Relaxed structures: HgGeSe

The amount of Ga in HgGeSe was varied, by putting it in place of one Hg atom in cells of 27, 18 and 12 atoms. In each cell the atoms and the lattice relaxed.

HgGeSe (P3m1), relaxed in PBEsol (VASP):
{"group": "P3m1", "cell": {"a": 3.832, "c": 5.497}, "sites": [["Ge", "1a", 0, 0, 0.6614], ["Hg", "1b", "1/3", "2/3", 0.0106], ["Se", "1c", "2/3", "1/3", 0.4018]]}

HgGeSe (P3m1), relaxed in OFR2 (VASP):
{"group": "P3m1", "cell": {"a": 3.939, "c": 5.48}, "sites": [["Ge", "1a", 0, 0, 0.6553], ["Hg", "1b", "1/3", "2/3", 0.0029], ["Se", "1c", "2/3", "1/3", 0.4156]]}

Ga substituting for Hg in HgGeSe (P3m1), 11.1% Ga, relaxed in PBEsol (VASP):
{"group": "R3m", "cell": {"a": 11.592, "c": 16.105}, "sites": [["Ga", "3a", 0, 0, 0.9779], ["Ge", "9b", 0.2145, 0.1073, 0.1124], ["Ge", "9b", 0.2213, 0.4426, 0.4438], ["Ge", "9b", 0.2221, 0.4442, 0.1138], ["Hg", "3a", 0, 0, 0.3319], ["Hg", "3a", 0, 0, 0.6637], ["Hg", "18c", 0.0002, 0.3302, 0.9977], ["Se", "9b", 0.11, 0.2201, 0.8671], ["Se", "9b", 0.1109, 0.5554, 0.8696], ["Se", "9b", 0.1109, 0.5555, 0.1997]]}

Ga substituting for Hg in HgGeSe (P3m1), 11.1% Ga, relaxed in r2SCAN (VASP):
{"group": "R3m", "cell": {"a": 11.68, "c": 17.353}, "sites": [["Ga", "3a", 0, 0, 0.9713], ["Ge", "9b", 0.2127, 0.1064, 0.1151], ["Ge", "9b", 0.2213, 0.4426, 0.4491], ["Ge", "9b", 0.2222, 0.1111, 0.4514], ["Hg", "3a", 0, 0, 0.3346], ["Hg", "3a", 0, 0, 0.6678], ["Hg", "18c", 0.0005, 0.3314, 0.0004], ["Se", "9b", 0.111, 0.222, 0.5278], ["Se", "9b", 0.1111, 0.2222, 0.8615], ["Se", "9b", 0.1111, 0.2222, 0.1959]]}

Ga substituting for Hg in HgGeSe (P3m1), 16.7% Ga, relaxed in PBEsol (VASP):
{"group": "P31m", "cell": {"a": 6.633, "c": 10.685}, "sites": [["Ga", "1a", 0, 0, 0.9744], ["Ge", "3c", 0, 0.6711, 0.6694], ["Ge", "3c", 0, 0.6723, 0.1631], ["Hg", "1a", 0, 0, 0.4938], ["Hg", "2b", "1/3", "2/3", 0.4963], ["Hg", "2b", "1/3", "2/3", 0.9959], ["Se", "3c", 0, 0.3243, 0.8106], ["Se", "3c", 0, 0.3357, 0.2989]]}

Ga substituting for Hg in HgGeSe (P3m1), 16.7% Ga, relaxed in r2SCAN (VASP):
{"group": "P31m", "cell": {"a": 6.824, "c": 10.988}, "sites": [["Ga", "1a", 0, 0, 0.9673], ["Ge", "3c", 0, 0.67, 0.1681], ["Ge", "3c", 0, 0.6724, 0.6754], ["Hg", "1a", 0, 0, 0.4994], ["Hg", "2b", "1/3", "2/3", 0.5005], ["Hg", "2b", "1/3", "2/3", 0.9996], ["Se", "3c", 0, 0.3214, 0.8034], ["Se", "3c", 0, 0.3373, 0.2903]]}

Ga substituting for Hg in HgGeSe (P3m1), 25% Ga, relaxed in PBEsol (VASP):
12
Lattice="-3.8526 -0.0412 -5.3017 3.8526 -0.0412 -5.3017 -3.8526 -6.615 -0.0515" pbc="T T T"
Ge -1.883 -1.135 -8.862
Se -1.883 -5.611 -7.362
Se 0 -2.257 -7.395
Hg -3.853 -6.632 -5.369
Hg -1.924 -3.342 -5.361
Ge 0 -4.499 -3.625
Ge -1.97 -1.094 -3.56
Ge -3.853 -4.415 -3.511
Se -1.97 -5.57 -2.06
Se 0 -2.203 -2.137
Ga 0 -0.014 -0.287
Hg -1.929 -3.301 -0.06

Ga substituting for Hg in HgGeSe (P3m1), 25% Ga, relaxed in r2SCAN (VASP):
12
Lattice="-3.9153 -0.0787 -5.4992 3.9153 -0.0787 -5.4992 -3.9153 -6.6738 -0.0997" pbc="T T T"
Ge -1.916 -1.196 -9.153
Se -1.901 -5.731 -7.727
Se 0 -2.342 -7.747
Hg -3.915 -6.715 -5.578
Hg -1.95 -3.404 -5.547
Hg 1.95 -3.404 -5.547
Ge 0 -4.547 -3.77
Ge -1.999 -1.117 -3.654
Ge -3.915 -4.476 -3.615
Se 0 -2.263 -2.31
Se -2.014 -5.652 -2.228
Ga 0 -0.006 -0.339

Ga substituting for Hg in HgGeSe (P3m1), 25% Ga, relaxed in OFR2 (VASP):
12
Lattice="-3.8702 -0.0317 -5.2847 3.8702 -0.0317 -5.2847 -3.8702 -6.6714 -0.039" pbc="T T T"
Ge -1.893 -1.127 -8.827
Se 0 -2.258 -7.387
Se -1.883 -5.655 -7.345
Hg -3.87 -6.677 -5.327
Hg -1.926 -3.364 -5.324
Ge 0 -4.543 -3.616
Ge -3.87 -4.451 -3.487
Ge -1.977 -1.095 -3.542
Se -1.987 -5.623 -2.06
Se 0 -2.196 -2.116
Ga -3.87 -6.671 -0.326
Hg -1.944 -3.333 -0.04
